Relaxed structures: SnSi3Ge4

Biaxial strain was applied to SnSi3Ge4 in the (001) plane. Positive strain is tensile. Indices refer to the conventional cell of the ordered crystal (Cm). On the hexagonal axes of the simpler crystal in which Si and Sn aren't told apart, (001) is of the type {10-10}. The atoms and the rest of the lattice relaxed, so that the only stress is the imposed one.

SnSi3Ge4 (Cm), relaxed in PBE (VASP):
{"group": "Cm", "cell": {"a": 13.352, "b": 8.09, "c": 9.671, "beta": 133.54}, "sites": [["Ge", "2a", 0.3195, 0.5, 0.1643], ["Ge", "2a", 0.3493, 0, 0.1844], ["Ge", "2a", 0.4025, 0.5, 0.8145], ["Ge", "2a", 0.4135, 0, 0.8289], ["Ge", "4b", 0.0834, 0.2632, 0.656], ["Ge", "4b", 0.1763, 0.2598, 0.3407], ["Si", "2a", 0.0278, 0.5, 0.1698], ["Si", "2a", 0.0989, 0.5, 0.8265], ["Si", "4b", 0.2689, 0.2518, 0.6613], ["Si", "4b", 0.3562, 0.2482, 0.335], ["Sn", "2a", 0.0172, 0, 0.1664], ["Sn", "2a", 0.1075, 0, 0.8323]]}

SnSi3Ge4 (Cm), relaxed in r2SCAN (VASP):
{"group": "Cm", "cell": {"a": 13.245, "b": 8.014, "c": 9.588, "beta": 133.58}, "sites": [["Ge", "2a", 0.3199, 0.5, 0.164], ["Ge", "2a", 0.3486, 0, 0.1836], ["Ge", "2a", 0.403, 0.5, 0.8152], ["Ge", "2a", 0.4139, 0, 0.8294], ["Ge", "4b", 0.0833, 0.2627, 0.656], ["Ge", "4b", 0.1762, 0.2595, 0.3406], ["Si", "2a", 0.0275, 0.5, 0.1699], ["Si", "2a", 0.0989, 0.5, 0.8265], ["Si", "4b", 0.2691, 0.2516, 0.6617], ["Si", "4b", 0.356, 0.2483, 0.3346], ["Sn", "2a", 0.0174, 0, 0.1665], ["Sn", "2a", 0.1071, 0, 0.8321]]}

SnSi3Ge4 (Cm), relaxed in LDA (CP2K):
{"group": "Cm", "cell": {"a": 13.058, "b": 7.897, "c": 9.452, "beta": 133.61}, "sites": [["Ge", "2a", 0.0909, 0, 0.1705], ["Ge", "2a", 0.1012, 0.5, 0.1835], ["Ge", "2a", 0.1571, 0, 0.8176], ["Ge", "2a", 0.1846, 0.5, 0.8359], ["Ge", "4b", 0.3294, 0.2589, 0.6598], ["Ge", "4b", 0.4217, 0.262, 0.3435], ["Si", "2a", 0.4059, 0.5, 0.1733], ["Si", "2a", 0.4778, 0.5, 0.8307], ["Si", "4b", 0.1493, 0.2481, 0.6657], ["Si", "4b", 0.2358, 0.2514, 0.3381], ["Sn", "2a", 0.3982, 0, 0.168], ["Sn", "2a", 0.4877, 0, 0.8334]]}

SnSi3Ge4 (Cm), -0.8% biaxial strain in the (001) plane, relaxed in PBE (VASP):
{"group": "Cm", "cell": {"a": 13.245, "b": 8.026, "c": 9.656, "beta": 133.19}, "sites": [["Ge", "2a", 0.3184, 0.5, 0.1628], ["Ge", "2a", 0.3491, 0, 0.1841], ["Ge", "2a", 0.4028, 0.5, 0.8153], ["Ge", "2a", 0.4137, 0, 0.8299], ["Ge", "4b", 0.0826, 0.2631, 0.6548], ["Ge", "4b", 0.1767, 0.2597, 0.3418], ["Si", "2a", 0.028, 0.5, 0.1697], ["Si", "2a", 0.0988, 0.5, 0.8264], ["Si", "4b", 0.269, 0.2515, 0.6611], ["Si", "4b", 0.3564, 0.2484, 0.3351], ["Sn", "2a", 0.017, 0, 0.1655], ["Sn", "2a", 0.1085, 0, 0.8335]]}

SnSi3Ge4 (Cm), -0.8% biaxial strain in the (001) plane, relaxed in r2SCAN (VASP):
{"group": "Cm", "cell": {"a": 13.14, "b": 7.95, "c": 9.57, "beta": 133.24}, "sites": [["Ge", "2a", 0.0909, 0, 0.1698], ["Ge", "2a", 0.1019, 0.5, 0.1843], ["Ge", "2a", 0.1565, 0, 0.8165], ["Ge", "2a", 0.1861, 0.5, 0.8373], ["Ge", "4b", 0.3286, 0.2594, 0.6585], ["Ge", "4b", 0.4224, 0.2626, 0.3449], ["Si", "2a", 0.4062, 0.5, 0.1735], ["Si", "2a", 0.4775, 0.5, 0.8303], ["Si", "4b", 0.1489, 0.2485, 0.6652], ["Si", "4b", 0.236, 0.2513, 0.3385], ["Sn", "2a", 0.397, 0, 0.1667], ["Sn", "2a", 0.488, 0, 0.8345]]}

SnSi3Ge4 (Cm), -0.8% biaxial strain in the (001) plane, relaxed in LDA (CP2K):
{"group": "Cm", "cell": {"a": 12.954, "b": 7.833, "c": 9.435, "beta": 133.27}, "sites": [["Ge", "2a", 0.3195, 0.5, 0.1629], ["Ge", "2a", 0.348, 0, 0.1824], ["Ge", "2a", 0.404, 0.5, 0.8168], ["Ge", "2a", 0.4144, 0, 0.8303], ["Ge", "4b", 0.0828, 0.2619, 0.6557], ["Ge", "4b", 0.1759, 0.2588, 0.341], ["Si", "2a", 0.0274, 0.5, 0.1692], ["Si", "2a", 0.0992, 0.5, 0.8267], ["Si", "4b", 0.2693, 0.2511, 0.6617], ["Si", "4b", 0.3561, 0.2483, 0.3346], ["Sn", "2a", 0.017, 0, 0.1655], ["Sn", "2a", 0.1079, 0, 0.8333]]}

SnSi3Ge4 (Cm), +0.8% biaxial strain in the (001) plane, relaxed in PBE (VASP):
{"group": "Cm", "cell": {"a": 13.459, "b": 8.155, "c": 9.691, "beta": 133.87}, "sites": [["Ge", "2a", 0.0918, 0, 0.1717], ["Ge", "2a", 0.1027, 0.5, 0.1858], ["Ge", "2a", 0.1559, 0, 0.8155], ["Ge", "2a", 0.1848, 0.5, 0.8349], ["Ge", "4b", 0.329, 0.26, 0.66], ["Ge", "4b", 0.4212, 0.2632, 0.3433], ["Si", "2a", 0.4063, 0.5, 0.1739], ["Si", "2a", 0.4773, 0.5, 0.8298], ["Si", "4b", 0.1492, 0.2481, 0.6654], ["Si", "4b", 0.2361, 0.2521, 0.3384], ["Sn", "2a", 0.3987, 0, 0.169], ["Sn", "2a", 0.4874, 0, 0.8324]]}

SnSi3Ge4 (Cm), +0.8% biaxial strain in the (001) plane, relaxed in r2SCAN (VASP):
{"group": "Cm", "cell": {"a": 13.352, "b": 8.078, "c": 9.608, "beta": 133.91}, "sites": [["Ge", "2a", 0.0914, 0, 0.1713], ["Ge", "2a", 0.1022, 0.5, 0.1852], ["Ge", "2a", 0.1565, 0, 0.8164], ["Ge", "2a", 0.1843, 0.5, 0.8349], ["Ge", "4b", 0.3291, 0.2596, 0.6602], ["Ge", "4b", 0.4212, 0.2628, 0.3432], ["Si", "2a", 0.4062, 0.5, 0.1735], ["Si", "2a", 0.4777, 0.5, 0.8299], ["Si", "4b", 0.1494, 0.2482, 0.6656], ["Si", "4b", 0.236, 0.2519, 0.3381], ["Sn", "2a", 0.399, 0, 0.1691], ["Sn", "2a", 0.4874, 0, 0.8325]]}

SnSi3Ge4 (Cm), +0.8% biaxial strain in the (001) plane, relaxed in LDA (CP2K):
{"group": "Cm", "cell": {"a": 13.163, "b": 7.96, "c": 9.471, "beta": 133.94}, "sites": [["Ge", "2a", 0.3213, 0.5, 0.1652], ["Ge", "2a", 0.348, 0, 0.1825], ["Ge", "2a", 0.4038, 0.5, 0.8161], ["Ge", "2a", 0.414, 0, 0.8287], ["Ge", "4b", 0.084, 0.2621, 0.6572], ["Ge", "4b", 0.1755, 0.259, 0.3394], ["Si", "2a", 0.0271, 0.5, 0.1695], ["Si", "2a", 0.0992, 0.5, 0.8266], ["Si", "4b", 0.2693, 0.2516, 0.6622], ["Si", "4b", 0.3556, 0.2479, 0.3341], ["Sn", "2a", 0.0177, 0, 0.1675], ["Sn", "2a", 0.1059, 0, 0.8308]]}

SnSi3Ge4 (Cm), +1.6% biaxial strain in the (001) plane, relaxed in PBE (VASP):
{"group": "Cm", "cell": {"a": 13.565, "b": 8.22, "c": 9.711, "beta": 134.19}, "sites": [["Ge", "2a", 0.321, 0.5, 0.1658], ["Ge", "2a", 0.3493, 0, 0.1848], ["Ge", "2a", 0.4023, 0.5, 0.8138], ["Ge", "2a", 0.4133, 0, 0.828], ["Ge", "4b", 0.0844, 0.2632, 0.6572], ["Ge", "4b", 0.176, 0.2601, 0.3394], ["Si", "2a", 0.0278, 0.5, 0.1707], ["Si", "2a", 0.0985, 0.5, 0.8257], ["Si", "4b", 0.2692, 0.2523, 0.6621], ["Si", "4b", 0.3555, 0.2481, 0.3341], ["Sn", "2a", 0.0181, 0, 0.1687], ["Sn", "2a", 0.1054, 0, 0.8298]]}

SnSi3Ge4 (Cm), +1.6% biaxial strain in the (001) plane, relaxed in r2SCAN (VASP):
{"group": "Cm", "cell": {"a": 13.458, "b": 8.142, "c": 9.628, "beta": 134.23}, "sites": [["Ge", "2a", 0.3216, 0.5, 0.166], ["Ge", "2a", 0.3486, 0, 0.1837], ["Ge", "2a", 0.4028, 0.5, 0.8144], ["Ge", "2a", 0.4135, 0, 0.8281], ["Ge", "4b", 0.0844, 0.2628, 0.6575], ["Ge", "4b", 0.1757, 0.2597, 0.3391], ["Si", "2a", 0.0274, 0.5, 0.1703], ["Si", "2a", 0.0989, 0.5, 0.8264], ["Si", "4b", 0.2691, 0.2521, 0.6621], ["Si", "4b", 0.3555, 0.248, 0.3341], ["Sn", "2a", 0.018, 0, 0.1684], ["Sn", "2a", 0.1052, 0, 0.8297]]}

SnSi3Ge4 (Cm), +1.6% biaxial strain in the (001) plane, relaxed in LDA (CP2K):
{"group": "Cm", "cell": {"a": 13.267, "b": 8.023, "c": 9.492, "beta": 134.26}, "sites": [["Ge", "2a", 0.3221, 0.5, 0.1662], ["Ge", "2a", 0.348, 0, 0.1827], ["Ge", "2a", 0.4037, 0.5, 0.8157], ["Ge", "2a", 0.4138, 0, 0.8281], ["Ge", "4b", 0.0845, 0.2621, 0.6579], ["Ge", "4b", 0.1753, 0.2592, 0.3387], ["Si", "2a", 0.0271, 0.5, 0.1697], ["Si", "2a", 0.0991, 0.5, 0.8265], ["Si", "4b", 0.2694, 0.2519, 0.6625], ["Si", "4b", 0.3553, 0.2479, 0.3338], ["Sn", "2a", 0.018, 0, 0.1685], ["Sn", "2a", 0.1051, 0, 0.8297]]}

SnSi3Ge4 (Cm), +1.6% biaxial strain in the (001) plane, other dimensions held, relaxed in PBE (VASP):
{"group": "Cm", "cell": {"a": 13.565, "b": 8.22, "c": 9.745, "beta": 133.99}, "sites": [["Ge", "2a", 0.3209, 0.5, 0.1653], ["Ge", "2a", 0.349, 0, 0.1846], ["Ge", "2a", 0.4024, 0.5, 0.814], ["Ge", "2a", 0.4134, 0, 0.8284], ["Ge", "4b", 0.084, 0.2631, 0.6568], ["Ge", "4b", 0.176, 0.26, 0.3398], ["Si", "2a", 0.0278, 0.5, 0.1707], ["Si", "2a", 0.0987, 0.5, 0.8258], ["Si", "4b", 0.2691, 0.2523, 0.6619], ["Si", "4b", 0.3557, 0.2482, 0.3344], ["Sn", "2a", 0.0181, 0, 0.168], ["Sn", "2a", 0.106, 0, 0.8304]]}

SnSi3Ge4 (Cm), +1.6% biaxial strain in the (001) plane, other dimensions held, relaxed in r2SCAN (VASP):
{"group": "Cm", "cell": {"a": 13.458, "b": 8.142, "c": 9.661, "beta": 134.03}, "sites": [["Ge", "2a", 0.3214, 0.5, 0.1655], ["Ge", "2a", 0.3483, 0, 0.1835], ["Ge", "2a", 0.4029, 0.5, 0.8146], ["Ge", "2a", 0.4137, 0, 0.8286], ["Ge", "4b", 0.084, 0.2627, 0.657], ["Ge", "4b", 0.1758, 0.2596, 0.3396], ["Si", "2a", 0.0274, 0.5, 0.1703], ["Si", "2a", 0.0991, 0.5, 0.8265], ["Si", "4b", 0.2691, 0.2522, 0.6619], ["Si", "4b", 0.3557, 0.2482, 0.3344], ["Sn", "2a", 0.018, 0, 0.1678], ["Sn", "2a", 0.1057, 0, 0.8303]]}

SnSi3Ge4 (Cm), +1.6% biaxial strain in the (001) plane, other dimensions held, relaxed in LDA (CP2K):
{"group": "Cm", "cell": {"a": 13.267, "b": 8.023, "c": 9.525, "beta": 134.06}, "sites": [["Ge", "2a", 0.0912, 0, 0.1715], ["Ge", "2a", 0.1014, 0.5, 0.1842], ["Ge", "2a", 0.1573, 0, 0.8175], ["Ge", "2a", 0.1832, 0.5, 0.8343], ["Ge", "4b", 0.3298, 0.2591, 0.6609], ["Ge", "4b", 0.421, 0.262, 0.3425], ["Si", "2a", 0.4058, 0.5, 0.1733], ["Si", "2a", 0.478, 0.5, 0.8303], ["Si", "4b", 0.1496, 0.248, 0.6659], ["Si", "4b", 0.2358, 0.2519, 0.3378], ["Sn", "2a", 0.3995, 0, 0.1698], ["Sn", "2a", 0.4871, 0, 0.8322]]}
